Crystal record: VCo3Ni4 (I4/mmm)

The starting structure is a calculated one from the Alexandria database (agm003551857).

The geometry is from r2SCAN (our DFT code, 500 eV cutoff) under symmetry constraints. Single-point runs followed with PBEsol+SOC (VASP). Values from PBEsol (our DFT code) and the machine-learned potential MACE-MPA-0 follow a separate relaxation.

Computing times, on virtual CPUs of a shared AMD EPYC server
Method | k-points | One run
r2SCAN (our DFT code) | 11×11×11 | 1.8 min on 2 CPUs
r2SCAN (VASP) | 11×11×11 | not given
PBEsol (our DFT code) | 11×11×11 | 1.8 min on 1 CPU
PBEsol+SOC (VASP) | 11×11×11 | not given
r2SCAN (our DFT code, second run) | 11×11×11 | 74 s on 2 CPUs
MACE-MPA-0 | n/a | under 1 s on 1 CPU
PBEsol+DMFT (w2dynamics) | 10×10×10 | not given
One run is the wall time to compute the 8-atom cell from scratch, at fixed geometry with those k-points, plus any analysis of its bands, orbitals and charges, which differs between methods. DMFT's k-points and times are for primitive cells, which can have fewer atoms, and one run covers its bands and all the iterations of its loop.

r2SCAN tends to overstate a metal's moments. The density of states is a broadened average over interpolated bands, and can be 20% or more from the value at the Fermi level itself. The spins were started parallel, and another order may lie lower.

Formation energy (eV/atom): PBEsol gives −0.091, MACE-MPA-0 gives −0.089
Spin moment per atom (μB): PBEsol gives 0.60, PBEsol+SOC gives 0.61
Volume per atom (Å³): PBEsol gives 10.53, MACE-MPA-0 gives 11.12
Bulk modulus (GPa): PBEsol gives 240, MACE-MPA-0 gives 232
Density of states at E_F (states/eV per atom): PBEsol gives 1.14, PBEsol+SOC gives 1.18
Shear modulus (GPa): PBEsol gives 120, MACE-MPA-0 gives 121

The hybrid HSE06 in our DFT code has no result, as its electronic state failed the program's own checks. The hybrid HSE03 in our DFT code has no result, as its electronic state failed the program's own checks. Dynamical mean-field theory (PBEsol+DMFT in w2dynamics; U = 7.3 eV and J = 0.88 eV on Co d; U = 8.5 eV and J = 0.93 eV on Ni d; U = 4.9 eV and J = 0.64 eV on V d) describes the paramagnet at 600 K. Such results depend on U and J. The paramagnet is a metal whose quasiparticles are damped, so its mass enhancement is rough. It has a mass enhancement of 2.4 and unscreened d moments of up to 1.1 μB.

At 0 K, PBEsol finds no imaginary vibration at the zone centre.

The crystal is tetragonal (I4/mmm). Its primitive cell in fractional coordinates:
a, b, c = 3.454, 3.454, 7.671 Å; α, β, γ = 103.01°, 76.99°, 90°
V 0 0 0
Co 0.5 0.5 0
Co 0.2515 0.7485 0.497
Co 0.7485 0.2515 0.503
Ni 0.6244 0.8756 0.7512
Ni 0.3756 0.1244 0.2488
Ni 0.1244 0.3756 0.7512
Ni 0.8756 0.6244 0.2488